Relaxed structures: Pb5S3Se2

Films of Pb5S3Se2 were cut with (100) or (110) faces. Each has the bulk's composition, and bare surfaces. Indices refer to the conventional cell of the ordered crystal (C2/m). On the cubic axes of the simpler crystal in which S and Se aren't told apart, (100) is of the type {211} and (110) is of the type {321}. The in-plane lattice was held at the bulk's, and all atoms relaxed.

Pb5S3Se2 (C2/m), relaxed in HSE06:
{"group": "C2/m", "cell": {"a": 14.182, "b": 4.275, "c": 10.487, "beta": 119.49}, "sites": [["Pb", "2c", 0, 0, 0.5], ["Pb", "4i", 0.0941, 0.5, 0.8991], ["Pb", "4i", 0.1977, 0, 0.3047], ["S", "2a", 0, 0, 0], ["S", "4i", 0.1011, 0.5, 0.4051], ["Se", "4i", 0.2022, 0, 0.8021]]}

The (100) surface of Pb5S3Se2 (C2/m), 12.2 Å film, relaxed in HSE06:
20
Lattice="4.2676 0 0 0 10.4912 0 0 0 24.0407" pbc="T T F"
Se 2.134 10.48 6.262
Pb 2.134 5.557 6.841
Pb 0 9.013 7.376
S 0 4.048 7.581
Pb 2.134 1.611 8.594
S 2.134 6.937 9.179
S 0 0.051 9.69
Pb 0 5.322 10.201
Se 2.134 3.244 11.443
Pb 2.134 8.782 11.364
Se 0 7.258 12.598
Pb 0 1.72 12.677
Pb 2.134 5.18 13.839
S 2.134 10.451 14.35
S 0 3.565 14.861
Pb 0 8.892 15.446
S 2.134 6.454 16.459
Pb 2.134 1.49 16.665
Pb 0 4.945 17.2
Se 0 0.022 17.778

The (100) surface of Pb5S3Se2 (C2/m), 12.2 Å film, relaxed in PBEsol:
20
Lattice="4.2288 0 0 0 10.3702 0 0 0 24.0407" pbc="T T F"
Se 2.114 10.297 6.401
Pb 2.114 5.415 6.945
Pb 0 8.829 7.546
S 0 3.875 7.706
Pb 2.114 1.61 8.679
S 2.114 6.879 9.208
S 0 0.041 9.87
Pb 0 5.254 10.267
Se 2.114 3.234 11.392
Pb 2.114 8.732 11.426
Pb 0 1.649 12.614
Se 0 7.147 12.649
Pb 2.114 5.127 13.774
S 2.114 10.34 14.17
S 0 3.502 14.832
Pb 0 8.771 15.362
S 2.114 6.506 16.335
Pb 2.114 1.552 16.494
Pb 0 4.966 17.096
Se 0 0.084 17.639

The (100) surface of Pb5S3Se2 (C2/m), 12.2 Å film, relaxed in r2SCAN:
20
Lattice="4.2801 0 0 0 10.4975 0 0 0 24.0407" pbc="T T F"
Se 2.14 10.461 6.272
Pb 2.14 5.563 6.861
Pb 0 8.994 7.392
S 0 4.038 7.606
Pb 2.14 1.619 8.594
S 2.14 6.945 9.2
S 0 0.052 9.708
Pb 0 5.322 10.223
Se 2.14 3.231 11.425
Pb 2.14 8.817 11.389
Se 0 7.278 12.615
Pb 0 1.692 12.652
Pb 2.14 5.187 13.818
S 2.14 10.457 14.333
S 0 3.563 14.841
Pb 0 8.89 15.447
S 2.14 6.47 16.435
Pb 2.14 1.515 16.648
Pb 0 4.945 17.18
Se 0 0.047 17.769

The (110) surface of Pb5S3Se2 (C2/m), 8.0 Å film, relaxed in HSE06:
20
Lattice="7.4233 -0.0007 0 -2.4653 9.2464 0 0 0 20.2452" pbc="T T F"
Pb 3.908 8.127 6.669
S 1.142 3.362 6.766
Se 5.001 1.195 7.158
Pb 0.043 5.662 7.487
Pb 3.431 3.696 8.118
S -1.376 8.638 8.229
Se 2.51 6.568 8.665
Pb -0.076 1.935 8.765
Pb 3.559 0.013 9.579
S 6.16 4.729 9.771
S 2.514 2.535 10.474
Pb 5.115 7.25 10.666
Pb 1.327 5.329 11.48
Se 6.164 0.696 11.581
S 0.161 7.873 12.016
Pb 5.243 3.567 12.127
Pb 1.208 1.602 12.758
Se 3.673 6.069 13.087
S 0.109 3.902 13.479
Pb 2.301 8.383 13.576

The (110) surface of Pb5S3Se2 (C2/m), 8.0 Å film, relaxed in PBEsol:
20
Lattice="7.3217 -0.002 0 -2.4332 9.1476 0 0 0 20.2452" pbc="T T F"
Pb 3.846 8.019 6.727
S 1.147 3.348 6.76
Se 4.922 1.206 7.193
Pb 0.026 5.635 7.522
Pb 3.434 3.674 8.13
S -1.312 8.521 8.228
Pb -0.04 1.938 8.774
Se 2.475 6.51 8.756
Pb 3.535 0.022 9.608
S 6.063 4.628 9.761
S 2.491 2.556 10.484
Pb 5.019 7.161 10.637
Se 6.079 0.674 11.489
Pb 1.273 5.248 11.471
S 0.111 7.812 12.017
Pb 5.12 3.51 12.115
Pb 1.206 1.551 12.723
Se 3.632 5.978 13.052
S 0.086 3.838 13.485
Pb 2.275 8.312 13.518

The (110) surface of Pb5S3Se2 (C2/m), 8.0 Å film, relaxed in r2SCAN:
20
Lattice="7.4123 -0.0018 0 -2.463 9.2594 0 0 0 20.2452" pbc="T T F"
Pb 3.901 8.127 6.662
S 1.14 3.359 6.758
Se 4.985 1.19 7.148
Pb 0.026 5.666 7.48
Pb 3.443 3.702 8.107
S -1.367 8.651 8.224
Se 2.498 6.575 8.662
Pb -0.077 1.939 8.765
Pb 3.558 0.011 9.575
S 6.145 4.727 9.776
S 2.515 2.544 10.469
Pb 5.102 7.261 10.67
Pb 1.325 5.335 11.48
Se 6.162 0.697 11.583
S 0.152 7.882 12.021
Pb 5.217 3.57 12.138
Pb 1.222 1.608 12.765
Se 3.675 6.082 13.097
S 0.108 3.915 13.487
Pb 2.296 8.404 13.583
